Relaxed structures: PuB12

A uniaxial stress strained PuB12 along [001]. Positive strain is tensile. The atoms and the rest of the lattice relaxed, so that the only stress is the imposed one.

PuB12 (Fm-3m), spin-polarized, relaxed in r2SCAN (VASP):
{"group": "Fm-3m", "cell": {"a": 7.468}, "sites": [["B", "48i", 0, 0.1692, 0.3308], ["Pu", "4a", 0, 0, 0]]}

PuB12 (Fm-3m), +1% uniaxial strain along [001], spin-polarized, relaxed in PBEsol (our DFT code):
{"group": "I4/mmm", "cell": {"a": 5.235, "c": 7.491}, "sites": [["B", "8j", 0, 0.3376, 0.5], ["B", "16m", 0.1694, 0.1694, 0.3309], ["Pu", "2a", 0, 0, 0]]}

PuB12 (Fm-3m), +1% uniaxial strain along [001], spin-polarized, relaxed in r2SCAN (VASP):
{"group": "I4/mmm", "cell": {"a": 5.271, "c": 7.542}, "sites": [["B", "8j", 0, 0.3378, 0.5], ["B", "16m", 0.1694, 0.1694, 0.3308], ["Pu", "2a", 0, 0, 0]]}

PuB12 (Fm-3m), +2% uniaxial strain along [001], spin-polarized, relaxed in PBEsol (our DFT code):
{"group": "I4/mmm", "cell": {"a": 5.226, "c": 7.565}, "sites": [["B", "8j", 0, 0.3371, 0.5], ["B", "16m", 0.1697, 0.1697, 0.331], ["Pu", "2a", 0, 0, 0]]}

PuB12 (Fm-3m), +2% uniaxial strain along [001], spin-polarized, relaxed in r2SCAN (VASP):
{"group": "I4/mmm", "cell": {"a": 5.262, "c": 7.617}, "sites": [["B", "8j", 0, 0.3372, 0.5], ["B", "16m", 0.1696, 0.1696, 0.3307], ["Pu", "2a", 0, 0, 0]]}

PuB12 (Fm-3m), +3% uniaxial strain along [001], spin-polarized, relaxed in PBEsol (our DFT code):
{"group": "I4/mmm", "cell": {"a": 5.217, "c": 7.639}, "sites": [["B", "8j", 0, 0.3365, 0.5], ["B", "16m", 0.17, 0.17, 0.331], ["Pu", "2a", 0, 0, 0]]}

PuB12 (Fm-3m), +3% uniaxial strain along [001], spin-polarized, relaxed in r2SCAN (VASP):
{"group": "I4/mmm", "cell": {"a": 5.254, "c": 7.692}, "sites": [["B", "8j", 0, 0.3367, 0.5], ["B", "16m", 0.1698, 0.1698, 0.3307], ["Pu", "2a", 0, 0, 0]]}

PuB12 (Fm-3m), +3% uniaxial strain along [001], other dimensions held, spin-polarized, relaxed in PBEsol (our DFT code):
{"group": "I4/mmm", "cell": {"a": 5.245, "c": 7.639}, "sites": [["B", "8j", 0, 0.3367, 0.5], ["B", "16m", 0.1698, 0.1698, 0.331], ["Pu", "2a", 0, 0, 0]]}

PuB12 (Fm-3m), +3% uniaxial strain along [001], other dimensions held, spin-polarized, relaxed in r2SCAN (VASP):
{"group": "I4/mmm", "cell": {"a": 5.281, "c": 7.692}, "sites": [["B", "8j", 0, 0.3369, 0.5], ["B", "16m", 0.1697, 0.1697, 0.3308], ["Pu", "2a", 0, 0, 0]]}
